Relaxed structures: Sc4AsSb3

In Sc4AsSb3, one As atom in 4 was replaced by Ge, Se or Bi. All runs used one cell of 32 atoms, in which the atoms and the lattice relaxed.

Ge substituting for As in Sc4AsSb3 (Cmmm), 1 in 4, relaxed in r2SCAN:
{"group": "Immm", "cell": {"a": 8.209, "b": 11.57, "c": 16.321}, "sites": [["As", "2c", 0, 0, 0.5], ["As", "4i", 0, 0, 0.2505], ["Ge", "2a", 0, 0, 0], ["Sb", "2b", 0, 0.5, 0.5], ["Sb", "2d", 0, 0.5, 0], ["Sb", "4j", 0, 0.5, 0.2503], ["Sb", "16o", 0.2498, 0.2498, 0.3749], ["Sc", "4g", 0, 0.2414, 0], ["Sc", "4h", 0, 0.2425, 0.5], ["Sc", "8l", 0, 0.2422, 0.25], ["Sc", "8m", 0.2347, 0, 0.1244], ["Sc", "8m", 0.2361, 0, 0.3748]]}

Ge substituting for As in Sc4AsSb3 (Cmmm), 1 in 4, relaxed in PBEsol:
{"group": "Immm", "cell": {"a": 8.102, "b": 11.423, "c": 16.106}, "sites": [["As", "2c", 0, 0, 0.5], ["As", "4i", 0, 0, 0.2504], ["Ge", "2a", 0, 0, 0], ["Sb", "2b", 0, 0.5, 0.5], ["Sb", "2d", 0, 0.5, 0], ["Sb", "4j", 0, 0.5, 0.2502], ["Sb", "16o", 0.2499, 0.2499, 0.375], ["Sc", "4g", 0, 0.2421, 0], ["Sc", "4h", 0, 0.2422, 0.5], ["Sc", "8l", 0, 0.2418, 0.25], ["Sc", "8m", 0.2348, 0, 0.1249], ["Sc", "8m", 0.2351, 0, 0.3749]]}

Se substituting for As in Sc4AsSb3 (Cmmm), 1 in 4, relaxed in r2SCAN:
{"group": "Immm", "cell": {"a": 8.195, "b": 11.57, "c": 16.331}, "sites": [["As", "2c", 0, 0, 0.5], ["As", "4i", 0, 0, 0.2498], ["Sb", "2b", 0, 0.5, 0.5], ["Sb", "2d", 0, 0.5, 0], ["Sb", "4j", 0, 0.5, 0.2483], ["Sb", "16o", 0.2496, 0.2496, 0.1249], ["Sc", "4g", 0, 0.2476, 0], ["Sc", "4h", 0, 0.2428, 0.5], ["Sc", "8l", 0, 0.242, 0.2499], ["Sc", "8m", 0.2348, 0, 0.3755], ["Sc", "8m", 0.2421, 0, 0.1283], ["Se", "2a", 0, 0, 0]]}

Se substituting for As in Sc4AsSb3 (Cmmm), 1 in 4, relaxed in PBEsol:
{"group": "Immm", "cell": {"a": 8.096, "b": 11.42, "c": 16.099}, "sites": [["As", "2c", 0, 0, 0.5], ["As", "4i", 0, 0, 0.2498], ["Sb", "2b", 0, 0.5, 0.5], ["Sb", "2d", 0, 0.5, 0], ["Sb", "4j", 0, 0.5, 0.2483], ["Sb", "16o", 0.2497, 0.2497, 0.1249], ["Sc", "4g", 0, 0.2461, 0], ["Sc", "4h", 0, 0.2422, 0.5], ["Sc", "8l", 0, 0.2419, 0.2499], ["Sc", "8m", 0.2343, 0, 0.3755], ["Sc", "8m", 0.2402, 0, 0.1277], ["Se", "2a", 0, 0, 0]]}

Bi substituting for As in Sc4AsSb3 (Cmmm), 1 in 4, relaxed in r2SCAN:
{"group": "Immm", "cell": {"a": 8.233, "b": 11.639, "c": 16.425}, "sites": [["As", "2c", 0, 0, 0.5], ["As", "4i", 0, 0, 0.2512], ["Bi", "2a", 0, 0, 0], ["Sb", "2b", 0, 0.5, 0.5], ["Sb", "2d", 0, 0.5, 0], ["Sb", "4j", 0, 0.5, 0.2444], ["Sb", "16o", 0.2496, 0.2498, 0.3748], ["Sc", "4g", 0, 0.2534, 0], ["Sc", "4h", 0, 0.2432, 0.5], ["Sc", "8l", 0, 0.2415, 0.2501], ["Sc", "8m", 0.2326, 0, 0.3761], ["Sc", "8m", 0.2485, 0, 0.132]]}

Bi substituting for As in Sc4AsSb3 (Cmmm), 1 in 4, relaxed in PBEsol:
{"group": "Immm", "cell": {"a": 8.13, "b": 11.486, "c": 16.205}, "sites": [["As", "2c", 0, 0, 0.5], ["As", "4i", 0, 0, 0.2511], ["Bi", "2a", 0, 0, 0], ["Sb", "2b", 0, 0.5, 0.5], ["Sb", "2d", 0, 0.5, 0], ["Sb", "4j", 0, 0.5, 0.2434], ["Sb", "16o", 0.2498, 0.25, 0.3749], ["Sc", "4g", 0, 0.2534, 0], ["Sc", "4h", 0, 0.2427, 0.5], ["Sc", "8l", 0, 0.2413, 0.2502], ["Sc", "8m", 0.2316, 0, 0.3764], ["Sc", "8m", 0.2486, 0, 0.1326]]}
